Relaxed structures: Al3Ga5C6

In Al3Ga5C6, every Al atom was replaced by In or Tl. Each began in the structure of Al3Ga5C6, and the atoms and the lattice relaxed within its symmetry.

Al3Ga5C6 (Pm), relaxed in r2SCAN (VASP):
{"group": "Pm", "cell": {"a": 5.829, "b": 3.365, "c": 8.762, "beta": 102.82}, "sites": [["Al", "1a", 0.7066, 0, 0.1147], ["Al", "1a", 0.8697, 0, 0.6096], ["Al", "1b", 0.3713, 0.5, 0.6125], ["C", "1a", 0.2176, 0, 0.6535], ["C", "1a", 0.7819, 0, 0.345], ["C", "1a", 0.997, 0, 0.004], ["C", "1b", 0.2835, 0.5, 0.3509], ["C", "1b", 0.5071, 0.5, 0.007], ["C", "1b", 0.7176, 0.5, 0.6515], ["Ga", "1a", 0.1279, 0, 0.3872], ["Ga", "1a", 0.293, 0, 0.882], ["Ga", "1b", 0.2043, 0.5, 0.1202], ["Ga", "1b", 0.6289, 0.5, 0.3831], ["Ga", "1b", 0.7935, 0.5, 0.8788]]}

Al3Ga5C6 (Pm), relaxed in PBEsol (VASP):
{"group": "Pm", "cell": {"a": 5.821, "b": 3.362, "c": 8.753, "beta": 102.8}, "sites": [["Al", "1a", 0.7065, 0, 0.1148], ["Al", "1a", 0.8698, 0, 0.6103], ["Al", "1b", 0.3713, 0.5, 0.6133], ["C", "1a", 0.2176, 0, 0.6536], ["C", "1a", 0.7825, 0, 0.3458], ["C", "1a", 0.9975, 0, 0.0033], ["C", "1b", 0.2837, 0.5, 0.3505], ["C", "1b", 0.5061, 0.5, 0.0062], ["C", "1b", 0.7176, 0.5, 0.652], ["Ga", "1a", 0.1283, 0, 0.3867], ["Ga", "1a", 0.2928, 0, 0.8818], ["Ga", "1b", 0.2039, 0.5, 0.1198], ["Ga", "1b", 0.6289, 0.5, 0.3829], ["Ga", "1b", 0.7933, 0.5, 0.8788]]}

In3Ga5C6 (Pm), unstable to distortion according to a learned potential, relaxed in PBEsol (VASP):
{"group": "Pm", "cell": {"a": 6.281, "b": 3.448, "c": 9.553, "beta": 104.63}, "sites": [["C", "1a", 0.2273, 0, 0.6745], ["C", "1a", 0.7752, 0, 0.3455], ["C", "1a", 0.9971, 0, 0.0032], ["C", "1b", 0.272, 0.5, 0.3413], ["C", "1b", 0.4371, 0.5, 0.0067], ["C", "1b", 0.7359, 0.5, 0.6769], ["Ga", "1a", 0.1145, 0, 0.3667], ["Ga", "1a", 0.297, 0, 0.8854], ["Ga", "1b", 0.2076, 0.5, 0.1217], ["Ga", "1b", 0.6083, 0.5, 0.3598], ["Ga", "1b", 0.8649, 0.5, 0.8803], ["In", "1a", 0.6929, 0, 0.101], ["In", "1a", 0.8796, 0, 0.6078], ["In", "1b", 0.3906, 0.5, 0.6291]]}

Tl3Ga5C6 (Pm), unstable to distortion according to a learned potential, relaxed in PBEsol (VASP):
{"group": "Pm", "cell": {"a": 6.405, "b": 3.437, "c": 10.067, "beta": 104.87}, "sites": [["C", "1a", 0.0037, 0, 0.9985], ["C", "1a", 0.2305, 0, 0.6882], ["C", "1a", 0.7737, 0, 0.3477], ["C", "1b", 0.2647, 0.5, 0.3284], ["C", "1b", 0.4078, 0.5, 0.999], ["C", "1b", 0.7505, 0.5, 0.6906], ["Ga", "1a", 0.1072, 0, 0.3519], ["Ga", "1a", 0.2871, 0, 0.8908], ["Ga", "1b", 0.2066, 0.5, 0.1208], ["Ga", "1b", 0.6014, 0.5, 0.3504], ["Ga", "1b", 0.8823, 0.5, 0.8851], ["Tl", "1a", 0.691, 0, 0.0962], ["Tl", "1a", 0.8839, 0, 0.6018], ["Tl", "1b", 0.4097, 0.5, 0.6505]]}
